Trigonal BaIrPtO6 from first principles

The starting structure is a calculated one from the Alexandria database (agm005068674).

Structure relaxed by HSE06 in the program VASP. Also run on that structure: r2SCAN+SOC (VASP). Relaxed separately: r2SCAN (VASP) and the machine-learned potential MACE-MPA-0.

Computing times, on virtual CPUs of a shared AMD EPYC server
Method | k-points | One run
HSE06 (VASP) | 3×3×2 | 6.1 min on 16 CPUs
r2SCAN (VASP) | 7×7×6 | 3.6 min on 6 CPUs
r2SCAN+rVV10 (VASP) | 7×7×6 | 9.3 min on 2 CPUs
OFR2 (VASP) | 7×7×6 | 4.2 min on 4 CPUs
r2SCAN+SOC (VASP) | 7×7×6 | 7.3 min on 16 CPUs
M06-SX (VASP) | 3×3×3 | 8 min on 16 CPUs
MACE-MPA-0 | n/a | under 1 s on 1 CPU
One run is the wall time to compute the 9-atom cell from scratch, at fixed geometry with those k-points, plus any analysis of its bands, orbitals and charges, which differs between methods. Semilocal runs correct the energies, forces and stresses of HSE06 (VASP) and M06-SX (VASP) for a coarse k-mesh, and a single run's time leaves them out.

The HSE06 k-mesh is coarse, which can put its gap about 0.1 eV off. The spins were started parallel, and another order may lie lower.

The crystal is trigonal (P312). Its primitive cell in POSCAR format:
BaIrPtO6
1.0
-2.6296 4.5546 0
-2.6296 -4.5546 0
0 0 5.7355
O Ba Ir Pt
6 1 1 1
Direct
0.3772 0.0086 0.6846
0.9914 0.3687 0.6846
0.6313 0.6228 0.6846
0.9914 0.6228 0.3154
0.6313 0.0086 0.3154
0.3772 0.3687 0.3154
0 0 0
0.6667 0.3333 0.5
0.3333 0.6667 0.5

Property | HSE06 | r2SCAN | r2SCAN+SOC | MACE-MPA-0
Band gap (eV) | 1.05 | 0.13 | 0.11 | n/a
Formation energy (eV/atom) | −1.143 | −1.315 | n/a | −1.340
Spin moment per atom (μB) | 0.33 | 0.33 | 0.29 | n/a
Volume per atom (Å³) | 15.26 | 15.42 | n/a | 15.94
Bulk modulus (GPa) | n/a | n/a | n/a | 88

In HSE06 the valence edge is mainly O p and Pt d; the conduction edge is mainly Ir d and O p. The hybrid M06-SX in the program VASP disagrees on the band gap, giving 1.46 eV. Local-orbital LDA in the program SIESTA disagrees on the spin moment per atom, giving 0.09 μB.

At 0 K, MACE-MPA-0 finds no imaginary vibration in a supercell of 72 atoms.